SnGeSc2Sb2S8 (C222)

This crystal was modelled from SnBiSbTe4 (I-4m2; itself made from GeSb2Te4 by substitution) by replacing Te by S, then replacing Bi by Sc, then replacing 50% of the Sn by Ge in an ordered pattern.

VASP relaxed the cell in PBEsol, with PBE PAW potentials (S, Sc_sv, Ge_d, Sn_d, Sb), a 500 eV cutoff, Gaussian smearing of 0.02 eV. That geometry also served for the hybrid HSEsol (VASP). A copy was also relaxed with the machine-learned potential PET-MAD-S 1.6.

Computing times, on virtual CPUs of a shared server
Method | k-points | One run
PBEsol (VASP) | 4×4×3 | not given
GLLB-SC (GPAW) | 4×4×3 | 4.7 min on 2 CPUs
HSEsol (VASP) | 2×2×2 | not given
PET-MAD-S 1.6 | n/a | under 1 s on 1 CPU
One run is the wall time to compute the 14-atom cell from scratch, at fixed geometry with those k-points, plus any analysis of its bands, orbitals and charges, which differs between methods.

A machine-learned potential finds that this structure, once disturbed, distorts and gains at least 15 meV per atom. The HSEsol k-mesh misses a band edge, which was reached by a step of 0.10 eV along the PBEsol bands. The formation energy's elemental references include the S8 molecule.

Band gap (eV): PBEsol gives 0.20, HSEsol gives 0.42
Formation energy (eV/atom): PBEsol gives −0.798, PET-MAD-S 1.6 gives −0.861
Volume per atom (Å³): PBEsol gives 22.07, PET-MAD-S 1.6 gives 22.62

The PBEsol gap is so narrow that the bands may be crossed or inverted.

At 0 K, PET-MAD-S 1.6 finds it unstable, with imaginary vibration at the zone centre (down to 139i cm⁻¹).

The crystal is orthorhombic (C222). Its primitive cell in fractional coordinates:
a, b, c = 6.562, 6.562, 7.605 Å; α, β, γ = 90°, 90°, 70.66°
Ge 0 0 0
Sn 0.5 0.5 0.5
Sb 0 0.5 0.2464
Sb 0.5 0 0.7536
S 0.2425 0.7574 0.2409
S 0.7574 0.2425 0.7591
S 0.2628 0.2628 0
S 0.7671 0.7671 0.5
S 0.7575 0.2426 0.2409
S 0.2426 0.7575 0.7591
S 0.7372 0.7372 0
S 0.2329 0.2329 0.5
Sc 0.5 0.5 0
Sc 0 0 0.5